Relaxed structures: SrPdIn

In SrPdIn, one Pd atom in 8 was replaced by Cd or Pt. All runs used one cell of 24 atoms, in which the atoms and the lattice relaxed.

SrPdIn (Pnma), relaxed in r2SCAN:
{"group": "Pnma", "cell": {"a": 7.614, "b": 4.593, "c": 8.545}, "sites": [["In", "4c", 0.1444, 0.25, 0.5637], ["Pd", "4c", 0.2204, 0.75, 0.3775], ["Sr", "4c", 0.0323, 0.25, 0.1785]]}

SrPdIn (Pnma), relaxed in PBEsol:
{"group": "Pnma", "cell": {"a": 7.526, "b": 4.543, "c": 8.459}, "sites": [["In", "4c", 0.1451, 0.25, 0.564], ["Pd", "4c", 0.2211, 0.75, 0.3771], ["Sr", "4c", 0.0313, 0.25, 0.1783]]}

Cd substituting for Pd in SrPdIn (Pnma), 1 in 8, relaxed in r2SCAN:
24
Lattice="-7.6647 4.6291 -0.0112 7.6647 4.6291 0.0112 -0.0127 -4.6291 -8.5936" pbc="T T T"
In -2.785 1.157 -8.151
In 4.92 1.157 -8.031
Pd 2.141 1.157 -7.558
Pd -5.553 1.157 -7.538
Sr -0.229 -1.24 -7.088
Sr -0.229 3.555 -7.088
Sr -4.126 3.498 -5.853
Sr 3.538 3.446 -5.842
Pd 5.974 1.157 -5.362
Cd -1.693 1.157 -5.348
In 1.195 1.157 -4.859
In 1.109 5.786 -4.806
In -1.091 -1.247 -3.709
In -1.091 3.561 -3.709
Pd -5.984 3.476 -3.243
Pd 1.68 3.468 -3.232
Sr 4.075 1.157 -2.785
Sr -3.66 1.157 -2.669
Sr 0.243 1.157 -1.587
Sr 0.255 5.786 -1.48
Pd -2.149 3.47 -1.051
Pd 5.516 3.474 -1.04
In -4.937 3.497 -0.554
In 2.728 3.447 -0.543

Cd substituting for Pd in SrPdIn (Pnma), 1 in 8, relaxed in PBEsol:
24
Lattice="-7.5703 4.5762 -0.015 7.5703 4.5762 0.015 -0.017 -4.5762 -8.5107" pbc="T T T"
In -2.75 1.144 -8.068
In 4.858 1.144 -7.953
Pd -5.492 1.144 -7.461
Pd 2.097 1.144 -7.478
Sr -0.222 -1.227 -7.022
Sr -0.222 3.515 -7.022
Sr 3.498 3.401 -5.783
Sr -4.072 3.464 -5.798
Cd -1.684 1.144 -5.306
Pd 5.887 1.144 -5.313
In 1.179 1.144 -4.806
In 1.099 5.72 -4.764
In -1.082 -1.234 -3.673
In -1.082 3.522 -3.673
Pd -5.902 3.437 -3.21
Pd 1.668 3.427 -3.195
Sr 4.018 1.144 -2.752
Sr -3.62 1.144 -2.653
Sr 0.232 1.144 -1.567
Sr 0.245 5.72 -1.463
Pd -2.115 3.428 -1.047
Pd 5.455 3.436 -1.032
In -4.881 3.454 -0.554
In 2.689 3.41 -0.538

Pt substituting for Pd in SrPdIn (Pnma), 1 in 8, relaxed in r2SCAN:
24
Lattice="-7.6129 4.5896 0.0029 7.6129 4.5896 -0.0029 0.0032 -4.5896 -8.5343" pbc="T T T"
In -2.694 1.147 -7.984
In 4.908 1.147 -7.992
Pd -5.482 1.147 -7.499
Pd 2.137 1.147 -7.487
Sr -0.248 -1.134 -7.003
Sr -0.248 3.429 -7.003
Sr -4.032 3.421 -5.785
Sr 3.581 3.463 -5.788
Pt -1.692 1.147 -5.324
Pd 5.935 1.147 -5.309
In 1.107 1.147 -4.812
In 1.096 5.737 -4.819
In -1.101 -1.138 -3.72
In -1.101 3.432 -3.72
Pd -5.938 3.443 -3.224
Pd 1.675 3.442 -3.227
Sr -3.552 1.147 -2.761
Sr 4.051 1.147 -2.738
Sr 0.245 1.147 -1.513
Sr 0.244 5.737 -1.532
Pd -2.131 3.441 -1.042
Pd 5.482 3.443 -1.045
In -4.908 3.435 -0.541
In 2.705 3.449 -0.543

Pt substituting for Pd in SrPdIn (Pnma), 1 in 8, relaxed in PBEsol:
24
Lattice="-7.5255 4.5394 0.0007 7.5255 4.5394 -0.0007 0.0008 -4.5394 -8.4527" pbc="T T T"
In -2.666 1.135 -7.911
In 4.855 1.135 -7.911
Pd -5.43 1.135 -7.423
Pd 2.104 1.135 -7.411
Sr -0.24 -1.121 -6.938
Sr -0.24 3.391 -6.938
Sr -3.981 3.385 -5.731
Sr 3.544 3.424 -5.732
Pt -1.678 1.135 -5.276
Pd 5.859 1.135 -5.261
In 1.101 1.135 -4.767
In 1.087 5.674 -4.774
In -1.093 -1.129 -3.681
In -1.093 3.399 -3.681
Pd -5.864 3.404 -3.19
Pd 1.662 3.405 -3.191
Sr -3.518 1.135 -2.736
Sr 3.997 1.135 -2.714
Sr 0.234 1.135 -1.498
Sr 0.235 5.674 -1.513
Pd -2.101 3.404 -1.037
Pd 5.425 3.405 -1.038
In -4.856 3.399 -0.54
In 2.669 3.41 -0.541
